Crystal record: HgSiNAs (P3m1)

This crystal was derived from HgSiNP (P3m1; itself made from GaP by substitution) by replacing P by As.

VASP relaxed the cell in PBE, with PBE PAW potentials (N, Si, As, Hg), a 520 eV cutoff, Gaussian smearing of 0.1 eV. A copy was also relaxed with the machine-learned potential MACE-MPA-0 and r2SCAN+rVV10 (VASP).

Computing times, on virtual CPUs of a shared server
Method | k-points | One run
PBE (VASP) | 11×11×6 | 57 s on 1 CPU
r2SCAN+rVV10 (VASP) | 11×11×6 | 4.4 min on 1 CPU
MACE-MPA-0 | n/a | under 1 s on 1 CPU
One run is the wall time to compute the 4-atom cell from scratch, at fixed geometry with those k-points, plus any analysis of its bands, orbitals and charges, which differs between methods.

The crystal is trigonal, P3m1 (No. 156), with a = 3.760 Å, c = 6.323 Å. Its sites are N 1b (1/3, 2/3, 0.828); Si 1b (1/3, 2/3, 0.561); As 1a (0, 0, 0.389); Hg 1a (0, 0, 0.970). Si has 3 As at 2.43 and 1 N at 1.69 Å; Hg has 1 As at 2.65 and 3 N at 2.35 Å.

Formation energy (eV/atom): PBE gives 0.223, MACE-MPA-0 gives 0.151
Volume per atom (Å³): PBE gives 19.35, MACE-MPA-0 gives 19.25, r2SCAN+rVV10 gives 18.53
Bulk modulus (GPa): PBE gives 75, MACE-MPA-0 gives 86
Shear modulus (GPa): PBE gives 34, MACE-MPA-0 gives 17
Debye temperature from elasticity (K): PBE gives 278, MACE-MPA-0 gives 200
Highest TO phonon at Γ (cm⁻¹): PBE gives 877, MACE-MPA-0 gives 805

It has no band gap in PBE.

At 0 K, PBE finds no imaginary vibration at the zone centre. In PBE it is unstable against its elements.